Relaxed structures: Gd2Au2Sn

In Gd2Au2Sn, one Sn atom in 6 was replaced by Sb or Bi. All runs used one cell of 30 atoms, in which the atoms and the lattice relaxed.

Sb substituting for Sn in Gd2Au2Sn (P4/mbm), 1 in 6, spin-polarized, relaxed in PBEsol:
{"group": "P4/m", "cell": {"a": 7.864, "c": 11.319}, "sites": [["Au", "4j", 0.13, 0.3785, 0], ["Au", "8l", 0.1256, 0.3727, 0.3332], ["Gd", "4k", 0.1768, 0.6659, 0.5], ["Gd", "8l", 0.1699, 0.6741, 0.1673], ["Sb", "1a", 0, 0, 0], ["Sn", "1c", 0.5, 0.5, 0], ["Sn", "2g", 0, 0, 0.3524], ["Sn", "2h", 0.5, 0.5, 0.3277]]}

Sb substituting for Sn in Gd2Au2Sn (P4/mbm), 1 in 6, spin-polarized, relaxed in r2SCAN:
{"group": "P4/m", "cell": {"a": 7.936, "c": 11.461}, "sites": [["Au", "4j", 0.1303, 0.3793, 0], ["Au", "8l", 0.1251, 0.3725, 0.333], ["Gd", "4k", 0.1777, 0.6653, 0.5], ["Gd", "8l", 0.1701, 0.6739, 0.1673], ["Sb", "1a", 0, 0, 0], ["Sn", "1c", 0.5, 0.5, 0], ["Sn", "2g", 0, 0, 0.3545], ["Sn", "2h", 0.5, 0.5, 0.3278]]}

Bi substituting for Sn in Gd2Au2Sn (P4/mbm), 1 in 6, spin-polarized, relaxed in PBEsol:
{"group": "P4/m", "cell": {"a": 7.891, "c": 11.299}, "sites": [["Au", "4j", 0.1303, 0.3793, 0], ["Au", "8l", 0.1249, 0.3722, 0.3335], ["Bi", "1a", 0, 0, 0], ["Gd", "4k", 0.176, 0.6666, 0.5], ["Gd", "8l", 0.1726, 0.6705, 0.1683], ["Sn", "1c", 0.5, 0.5, 0], ["Sn", "2g", 0, 0, 0.3505], ["Sn", "2h", 0.5, 0.5, 0.3317]]}

Bi substituting for Sn in Gd2Au2Sn (P4/mbm), 1 in 6, spin-polarized, relaxed in r2SCAN:
{"group": "P4/m", "cell": {"a": 7.968, "c": 11.423}, "sites": [["Au", "4j", 0.1302, 0.3797, 0], ["Au", "8l", 0.1242, 0.3719, 0.3333], ["Bi", "1a", 0, 0, 0], ["Gd", "4k", 0.1774, 0.6653, 0.5], ["Gd", "8l", 0.1729, 0.6701, 0.1682], ["Sn", "1c", 0.5, 0.5, 0], ["Sn", "2g", 0, 0, 0.354], ["Sn", "2h", 0.5, 0.5, 0.331]]}
